Relaxed structures: Ba2ZnAl7

In Ba2ZnAl7, one Ba atom in 8 was replaced by K, Sr or Y. All runs used one cell of 40 atoms, in which the atoms and the lattice relaxed.

Ba2ZnAl7 (P-4m2), relaxed in PBEsol:
{"group": "P-4m2", "cell": {"a": 4.485, "c": 11.25}, "sites": [["Al", "1b", 0.5, 0.5, 0], ["Al", "1c", 0.5, 0.5, 0.5], ["Al", "1d", 0, 0, 0.5], ["Al", "2g", 0, 0.5, 0.6347], ["Al", "2g", 0, 0.5, 0.8724], ["Ba", "2g", 0, 0.5, 0.2484], ["Zn", "1a", 0, 0, 0]]}

Ba2ZnAl7 (P-4m2), relaxed in r2SCAN+D3(BJ)+SOC:
{"group": "P-4m2", "cell": {"a": 4.507, "c": 11.292}, "sites": [["Al", "1b", 0.5, 0.5, 0], ["Al", "1c", 0.5, 0.5, 0.5], ["Al", "1d", 0, 0, 0.5], ["Al", "2g", 0, 0.5, 0.6335], ["Al", "2g", 0, 0.5, 0.8728], ["Ba", "2g", 0, 0.5, 0.248], ["Zn", "1a", 0, 0, 0]]}

K substituting for Ba in Ba2ZnAl7 (P-4m2), 1 in 8, relaxed in r2SCAN:
40
Lattice="0 9.0298 0 -9.0295 0 0 4.5147 4.5149 11.4106" pbc="T T T"
Zn -4.515 0.008 0.01
Zn -4.515 4.506 0.01
Al -6.783 6.772 0.011
Al -2.246 6.772 0.011
Al -6.786 4.503 1.456
Al -2.243 4.503 1.456
Al -6.786 9.041 1.456
Al -2.243 9.041 1.456
Ba -4.515 2.257 2.831
K 0 2.257 2.818
Ba -4.515 6.772 2.827
Ba 0 6.772 2.839
Al -6.786 4.502 4.18
Al -2.243 4.502 4.18
Al -6.786 9.043 4.18
Al -2.243 9.043 4.18
Al -2.245 2.257 5.707
Al 2.245 2.257 5.707
Al -4.515 4.515 5.697
Al 0 4.501 5.707
Al -6.771 6.772 5.698
Al -2.258 6.772 5.698
Al -4.515 9.03 5.697
Al 0 9.044 5.707
Al -4.515 6.772 7.223
Al 0 6.772 7.224
Al -4.515 11.287 7.224
Al 0 11.287 7.247
Ba -2.256 4.515 8.582
Ba 2.256 4.515 8.582
Ba -2.256 9.029 8.582
Ba 2.256 9.029 8.582
Al -4.515 6.772 9.946
Al -4.515 11.287 9.95
Al 0 6.772 9.953
Al 0 11.287 9.978
Zn -4.515 4.52 11.401
Al -2.263 6.772 11.408
Al 2.263 6.772 11.408
Zn -4.515 9.024 11.401

K substituting for Ba in Ba2ZnAl7 (P-4m2), 1 in 8, relaxed in PBEsol:
40
Lattice="0 8.924 0 -8.9242 0 0 4.4621 4.462 11.3298" pbc="T T T"
Zn -4.462 0.009 0.009
Zn -4.462 4.453 0.009
Al -6.705 6.693 0.01
Al -2.219 6.693 0.01
Al -6.705 4.452 1.453
Al -2.219 4.452 1.453
Al -6.705 8.934 1.453
Al -2.219 8.934 1.453
Ba -4.462 2.231 2.815
K 0 2.231 2.799
Ba -4.462 6.693 2.811
Ba 0 6.693 2.822
Al -6.705 4.451 4.133
Al -2.219 4.451 4.133
Al -6.705 8.935 4.133
Al -2.219 8.935 4.133
Al -4.462 4.463 5.658
Al 0 4.453 5.67
Al -6.692 6.693 5.659
Al -2.232 6.693 5.659
Al -4.462 8.923 5.658
Al 0 8.933 5.67
Al -2.223 11.155 5.671
Al 2.223 11.155 5.671
Al -4.462 6.693 7.194
Al 0 6.693 7.193
Al -4.462 11.155 7.193
Al 0 11.155 7.215
Ba -2.23 4.462 8.517
Ba 2.23 4.462 8.517
Ba -2.23 8.924 8.517
Ba 2.23 8.924 8.517
Al -4.462 6.693 9.87
Al 0 6.693 9.869
Al -4.462 11.155 9.866
Al 0 11.155 9.898
Zn -4.462 4.46 11.318
Al -2.23 6.693 11.323
Al 2.23 6.693 11.323
Zn -4.462 8.926 11.318

K substituting for Ba in Ba2ZnAl7 (P-4m2), 1 in 8, relaxed in r2SCAN+D3(BJ)+SOC:
40
Lattice="0 8.962 0 -8.9618 0 0 4.4809 4.481 11.365" pbc="T T T"
Zn -4.481 0.009 0.011
Zn -4.481 4.472 0.011
Al -6.733 6.721 0.012
Al -2.229 6.721 0.012
Al -6.737 4.469 1.455
Al -2.225 4.469 1.455
Al -6.737 8.974 1.455
Al -2.225 8.974 1.455
Ba -4.481 2.24 2.82
K 0 2.241 2.808
Ba -4.481 6.721 2.817
Ba 0 6.721 2.828
Al -6.736 4.467 4.158
Al -2.226 4.467 4.158
Al -6.736 8.976 4.158
Al -2.226 8.976 4.158
Al -4.481 4.481 5.674
Al 0 4.467 5.685
Al -6.721 6.721 5.675
Al -2.241 6.721 5.675
Al -4.481 8.962 5.674
Al 0 8.976 5.685
Al -2.228 11.202 5.685
Al 2.228 11.202 5.685
Al -4.481 6.721 7.198
Al 0 6.721 7.2
Al -4.481 11.202 7.2
Al 0 11.202 7.224
Ba -2.24 4.481 8.546
Ba 2.24 4.481 8.546
Ba -2.24 8.962 8.546
Ba 2.24 8.962 8.546
Al -4.481 6.721 9.902
Al 0 6.721 9.909
Al -4.481 11.202 9.906
Al 0 11.202 9.935
Zn -4.481 4.486 11.356
Al -2.247 6.721 11.362
Al 2.247 6.721 11.362
Zn -4.481 8.956 11.356

Sr substituting for Ba in Ba2ZnAl7 (P-4m2), 1 in 8, relaxed in r2SCAN:
40
Lattice="0 9.0397 0 -9.0434 0 0 4.5217 4.5198 11.3406" pbc="T T T"
Zn -4.522 0.012 0.015
Zn 0 0.028 0.001
Al -6.802 2.26 0
Al -2.241 2.26 0
Zn -4.522 4.508 0.015
Zn 0 4.492 0.001
Al -6.792 6.78 0.017
Al -2.252 6.78 0.017
Al -6.803 4.504 1.452
Al -2.241 4.504 1.452
Al -6.803 9.055 1.452
Al -2.241 9.055 1.452
Ba -4.522 2.26 2.81
Sr 0 2.26 2.798
Ba -4.522 6.78 2.814
Ba 0 6.78 2.814
Al -6.801 4.502 4.149
Al -2.243 4.502 4.149
Al -6.801 9.058 4.149
Al -2.243 9.058 4.149
Al -2.243 2.26 5.672
Al 2.243 2.26 5.672
Al -4.522 4.505 5.654
Al 0 4.5 5.671
Al -2.247 6.78 5.654
Al 2.247 6.78 5.654
Al -4.522 9.055 5.654
Al 0 9.059 5.671
Al -4.522 6.78 7.149
Al 0 6.78 7.18
Al -4.522 11.3 7.182
Al 0 11.3 7.208
Ba -2.261 4.52 8.529
Ba 2.261 4.52 8.529
Ba -2.261 9.04 8.529
Ba 2.261 9.04 8.529
Al -4.522 6.78 9.871
Al 0 6.78 9.905
Al -4.522 11.3 9.907
Al 0 11.3 9.928

Sr substituting for Ba in Ba2ZnAl7 (P-4m2), 1 in 8, relaxed in PBEsol:
40
Lattice="0 8.9347 0 -8.9394 0 0 4.4697 4.4673 11.255" pbc="T T T"
Zn -4.47 0.012 0.015
Zn -4.47 4.455 0.015
Al -6.715 6.701 0.016
Al -2.225 6.701 0.016
Al -6.722 4.453 1.447
Al -2.218 4.453 1.447
Al -6.722 8.949 1.447
Al -2.218 8.949 1.447
Ba -4.47 2.234 2.793
Sr 0 2.234 2.78
Ba -4.47 6.701 2.796
Ba 0 6.701 2.796
Al -6.721 4.451 4.102
Al -2.218 4.451 4.102
Al -6.721 8.951 4.102
Al -2.218 8.951 4.102
Al -4.47 4.453 5.612
Al 0 4.451 5.631
Al -2.221 6.701 5.612
Al 2.221 6.701 5.612
Al -4.47 8.949 5.612
Al 0 8.951 5.631
Al -2.22 11.168 5.633
Al 2.22 11.168 5.633
Al -4.47 6.701 7.114
Al 0 6.701 7.146
Al -4.47 11.168 7.147
Al 0 11.168 7.172
Ba -2.235 4.467 8.461
Ba 2.235 4.467 8.461
Ba -2.235 8.935 8.461
Ba 2.235 8.935 8.461
Al -4.47 6.701 9.788
Al 0 6.701 9.82
Al -4.47 11.168 9.822
Al 0 11.168 9.845
Zn 4.47 4.49 11.254
Al -2.251 6.701 11.251
Al 2.251 6.701 11.251
Zn 4.47 8.912 11.254

Sr substituting for Ba in Ba2ZnAl7 (P-4m2), 1 in 8, relaxed in r2SCAN+D3(BJ)+SOC:
40
Lattice="0 8.976 0 -8.9797 0 0 4.4898 4.488 11.2888" pbc="T T T"
Zn -4.49 0.012 0.015
Zn 0 0.027 0.001
Al -6.754 2.244 -0.001
Al -2.225 2.244 -0.001
Zn -4.49 4.476 0.015
Zn 0 4.461 0.001
Al -6.745 6.732 0.017
Al -2.235 6.732 0.017
Al -6.755 4.472 1.448
Al -2.225 4.472 1.448
Al -6.755 8.992 1.448
Al -2.225 8.992 1.448
Ba -4.49 2.244 2.798
Sr 0 2.244 2.786
Ba -4.49 6.732 2.8
Ba 0 6.732 2.802
Al -6.753 4.47 4.125
Al -2.227 4.47 4.125
Al -6.753 8.994 4.125
Al -2.227 8.994 4.125
Al -2.227 2.244 5.646
Al 2.227 2.244 5.646
Al -4.49 4.473 5.628
Al 0 4.469 5.646
Al -2.231 6.732 5.628
Al 2.231 6.732 5.628
Al -4.49 8.991 5.628
Al 0 8.995 5.646
Al -4.49 6.732 7.121
Al 0 6.732 7.153
Al -4.49 11.22 7.154
Al 0 11.22 7.18
Ba -2.245 4.488 8.49
Ba 2.245 4.488 8.49
Ba -2.245 8.976 8.49
Ba 2.245 8.976 8.49
Al -4.49 6.732 9.823
Al 0 6.732 9.857
Al -4.49 11.22 9.859
Al 0 11.22 9.881

Y substituting for Ba in Ba2ZnAl7 (P-4m2), 1 in 8, relaxed in r2SCAN:
40
Lattice="0 8.9928 0 -8.9963 0 0 4.4981 4.4964 11.285" pbc="T T T"
Zn -4.498 0.027 0.039
Zn 0 0.088 0
Al -6.818 2.248 0
Al -2.178 2.248 0
Zn 0 4.409 0
Zn -4.498 4.47 0.039
Al -6.768 6.745 0.045
Al -2.228 6.745 0.045
Al -6.808 4.449 1.467
Al -2.189 4.449 1.467
Al -6.808 9.04 1.467
Al -2.189 9.04 1.467
Ba -4.498 2.248 2.786
Y 0 2.248 2.789
Ba -4.498 6.745 2.804
Ba 0 6.745 2.796
Al -6.801 4.441 4.106
Al -2.195 4.441 4.106
Al -6.801 9.048 4.106
Al -2.195 9.048 4.106
Al -4.498 4.449 5.595
Al 0 4.445 5.647
Al -2.203 6.745 5.595
Al 2.203 6.745 5.595
Al -4.498 9.04 5.595
Al 0 9.044 5.647
Al -2.198 11.241 5.647
Al 2.198 11.241 5.647
Al -4.498 6.745 7.038
Al 0 6.745 7.149
Al -4.498 11.241 7.15
Al 0 11.241 7.218
Ba -2.249 4.496 8.489
Ba 2.249 4.496 8.489
Ba -2.249 8.993 8.489
Ba 2.249 8.993 8.489
Al -4.498 6.745 9.757
Al 0 6.745 9.879
Al -4.498 11.241 9.88
Al 0 11.241 9.929

Y substituting for Ba in Ba2ZnAl7 (P-4m2), 1 in 8, relaxed in PBEsol:
40
Lattice="0 8.885 0 -8.8895 0 0 4.4448 4.4425 11.2163" pbc="T T T"
Zn -4.445 0.023 0.043
Zn -4.445 4.42 0.043
Al -6.686 6.664 0.045
Al -2.204 6.664 0.045
Al -6.722 4.399 1.462
Al -2.167 4.399 1.462
Al -6.722 8.928 1.462
Al -2.167 8.928 1.462
Ba -4.445 2.221 2.774
Y 0 2.221 2.778
Ba -4.445 6.664 2.793
Ba 0 6.664 2.783
Al -6.719 4.39 4.069
Al -2.171 4.39 4.069
Al -6.719 8.937 4.069
Al -2.171 8.937 4.069
Al -4.445 4.397 5.559
Al 0 4.395 5.617
Al -2.176 6.664 5.56
Al 2.176 6.664 5.56
Al -4.445 8.931 5.559
Al 0 8.932 5.617
Al -2.173 11.106 5.617
Al 2.173 11.106 5.617
Al -4.445 6.664 7.011
Al 0 6.664 7.128
Al -4.445 11.106 7.125
Al 0 11.106 7.193
Ba -2.223 4.442 8.432
Ba 2.223 4.442 8.432
Ba -2.223 8.885 8.432
Ba 2.223 8.885 8.432
Al -4.445 6.664 9.683
Al 0 6.664 9.812
Al -4.445 11.106 9.809
Al 0 11.106 9.857
Zn -4.445 4.524 11.212
Al -2.292 6.664 11.212
Al 2.292 6.664 11.212
Zn -4.445 8.803 11.212

Y substituting for Ba in Ba2ZnAl7 (P-4m2), 1 in 8, relaxed in r2SCAN+D3(BJ)+SOC:
40
Lattice="0 8.9324 0 -8.9365 0 0 4.4682 4.4662 11.2324" pbc="T T T"
Zn -4.468 0.025 0.04
Zn 0 0.085 0
Al -6.772 2.233 0
Al -2.164 2.233 0
Zn -4.468 4.441 0.04
Zn 0 4.381 0
Al -6.721 6.699 0.044
Al -2.215 6.699 0.044
Al -6.76 4.421 1.461
Al -2.176 4.421 1.461
Al -6.76 8.978 1.461
Al -2.176 8.978 1.461
Ba -4.468 2.233 2.772
Y 0 2.233 2.776
Ba -4.468 6.699 2.791
Ba 0 6.699 2.782
Al -6.755 4.412 4.084
Al -2.182 4.412 4.084
Al -6.755 8.986 4.084
Al -2.182 8.986 4.084
Al -4.468 4.42 5.569
Al 0 4.416 5.621
Al -2.188 6.699 5.569
Al 2.188 6.699 5.569
Al -4.468 8.979 5.569
Al 0 8.982 5.621
Al -2.186 11.165 5.622
Al 2.186 11.165 5.622
Al -4.468 6.699 7.01
Al 0 6.699 7.121
Al -4.468 11.165 7.121
Al 0 11.165 7.186
Ba -2.234 4.466 8.449
Ba 2.234 4.466 8.449
Ba -2.234 8.933 8.449
Ba 2.234 8.933 8.449
Al -4.468 6.699 9.71
Al 0 6.699 9.832
Al -4.468 11.165 9.833
Al 0 11.165 9.878
